Relaxed structures: TaPt5

In TaPt5, a fraction x of the Ta atoms was replaced by Hf. Every composition used one cell of 12 atoms with 2 of these sites, and the atoms and the lattice relaxed.

TaPt5 (P2/m), relaxed in r2SCAN:
{"group": "P2/m", "cell": {"a": 3.937, "b": 4.013, "c": 6.223, "beta": 108.43}, "sites": [["Pt", "1e", 0.5, 0.5, 0], ["Pt", "2m", 0.342, 0, 0.6833], ["Pt", "2n", 0.1641, 0.5, 0.3286], ["Ta", "1a", 0, 0, 0]]}

TaPt5 (P2/m), relaxed in PBEsol:
{"group": "P2/m", "cell": {"a": 3.919, "b": 3.985, "c": 6.196, "beta": 108.43}, "sites": [["Pt", "1e", 0.5, 0.5, 0], ["Pt", "2m", 0.3411, 0, 0.6816], ["Pt", "2n", 0.1644, 0.5, 0.3291], ["Ta", "1a", 0, 0, 0]]}

TaPt5 (P2/m), relaxed in HSE06:
{"group": "P2/m", "cell": {"a": 3.925, "b": 4.009, "c": 6.2, "beta": 108.45}, "sites": [["Pt", "1e", 0.5, 0.5, 0], ["Pt", "2m", 0.3422, 0, 0.6836], ["Pt", "2n", 0.1641, 0.5, 0.3287], ["Ta", "1a", 0, 0, 0]]}

TaPt5 (P2/m), relaxed in HSE12s:
{"group": "P2/m", "cell": {"a": 3.916, "b": 4.008, "c": 6.185, "beta": 108.45}, "sites": [["Pt", "1e", 0.5, 0.5, 0], ["Pt", "2m", 0.3422, 0, 0.6838], ["Pt", "2n", 0.1641, 0.5, 0.3285], ["Ta", "1a", 0, 0, 0]]}

HfTaPt10 (C2/m), relaxed in PBEsol:
{"group": "C2/m", "cell": {"a": 7.857, "b": 7.983, "c": 6.228, "beta": 108.36}, "sites": [["Hf", "2a", 0, 0, 0], ["Pt", "4e", 0.25, 0.25, 0], ["Pt", "4i", 0.1678, 0.5, 0.6816], ["Pt", "4i", 0.1717, 0, 0.6766], ["Pt", "8j", 0.0831, 0.2518, 0.3322], ["Ta", "2b", 0, 0.5, 0]]}

HfTaPt10 (C2/m), relaxed in HSE06:
{"group": "C2/m", "cell": {"a": 7.875, "b": 8.039, "c": 6.235, "beta": 108.38}, "sites": [["Hf", "2a", 0, 0, 0], ["Pt", "4e", 0.25, 0.25, 0], ["Pt", "4i", 0.1675, 0.5, 0.6835], ["Pt", "4i", 0.1727, 0, 0.6778], ["Pt", "8j", 0.0831, 0.2519, 0.332], ["Ta", "2b", 0, 0.5, 0]]}

HfTaPt10 (C2/m), relaxed in HSE12s:
{"group": "C2/m", "cell": {"a": 7.859, "b": 8.034, "c": 6.221, "beta": 108.38}, "sites": [["Hf", "2a", 0, 0, 0], ["Pt", "4e", 0.25, 0.25, 0], ["Pt", "4i", 0.1674, 0.5, 0.6838], ["Pt", "4i", 0.1729, 0, 0.6779], ["Pt", "8j", 0.0831, 0.2519, 0.3318], ["Ta", "2b", 0, 0.5, 0]]}

HfPt5 (P2/m), relaxed in r2SCAN:
{"group": "P2/m", "cell": {"a": 3.956, "b": 4.017, "c": 6.314, "beta": 108.25}, "sites": [["Hf", "1a", 0, 0, 0], ["Pt", "1e", 0.5, 0.5, 0], ["Pt", "2m", 0.3392, 0, 0.6779], ["Pt", "2n", 0.1677, 0.5, 0.3355]]}

HfPt5 (P2/m), relaxed in PBEsol:
{"group": "P2/m", "cell": {"a": 3.937, "b": 3.99, "c": 6.277, "beta": 108.27}, "sites": [["Hf", "1a", 0, 0, 0], ["Pt", "1e", 0.5, 0.5, 0], ["Pt", "2m", 0.3384, 0, 0.6765], ["Pt", "2n", 0.1677, 0.5, 0.3356]]}
